Tetragonal Al8As7Sb from first principles

Al8As7Sb was built from In8As7Sb (P-4m2; itself made from InAs by substitution) by replacing In by Al.

Structure relaxed by r2SCAN in our DFT code. Also run on that structure: the hybrid HSE06 (VASP).

Computing times, on virtual CPUs of a shared AMD EPYC server
Method | k-points | One run
r2SCAN (our DFT code) | 3×3×4 | 63 s on 1 CPU
LAK (VASP) | 3×3×4 | not given
TASK (GPAW) | 3×3×4 | not given
HSE06 (VASP) | 2×2×2 | not given
r2SCANh (VASP) | 2×2×2 | not given
One run is the wall time to compute the 16-atom cell from scratch, at fixed geometry with those k-points, plus any analysis of its bands, orbitals and charges, which differs between methods.

Spin-orbit coupling is left out of the properties listed below, though the crystal holds Sb. For the thermal conductivity, force constants were fitted to randomly displaced supercells, with k-meshes of their own, for the phonons' Boltzmann equation with three-phonon, four-phonon and isotope scattering. The crystal is perfect, ordered and at its 0 K volume, and conduction and scattering by electrons are left out. With r2SCAN or PBEsol, half of about 90 measured crystals came within a fifth and nine in ten within a factor of 2, not counting the softest and most anharmonic, for which no value is given. A random alloy can conduct several times less than an ordered one, and tens of times less if its masses differ widely. A learned potential lacks long-range dipole forces, and is typically 10 to 25% from DFT.

The crystal is tetragonal (P-4m2). Its primitive cell in fractional coordinates:
a, b, c = 8.124, 8.124, 5.731 Å; α, β, γ = 90°, 90°, 90°
As 0 0 0
As 0.2457 0.7543 0.5
As 0.7543 0.2457 0.5
As 0.5 0 0.9996
As 0.7543 0.7543 0.5
As 0 0.5 0.0004
As 0.2457 0.2457 0.5
Al 0.2474 0 0.7542
Al 0.5 0.7618 0.2637
Al 0.7618 0.5 0.7363
Al 0 0.2474 0.2458
Al 0.7526 0 0.7542
Al 0 0.7526 0.2458
Al 0.2382 0.5 0.7363
Al 0.5 0.2382 0.2637
Sb 0.5 0.5 0

Property | Method and value
Band gap (eV) | r2SCAN gives 1.44, HSE06 gives 1.74
Formation energy (eV/atom) | r2SCAN gives −0.572
Volume per atom (Å³) | r2SCAN gives 23.64
Mean lattice thermal conductivity at 300 K (W/(m K)) | r2SCAN gives 53.3

In r2SCAN the gap is direct; the valence edge is mainly As p and Sb p; the conduction edge is mainly Al p and As s. The machine-learned potential PET-OMat-S+D3(BJ) disagrees on the formation energy, giving −0.354 eV/atom. PBEsol in our DFT code disagrees on the formation energy, giving −0.385 eV/atom.

At 0 K, r2SCAN finds no imaginary vibration at the zone centre.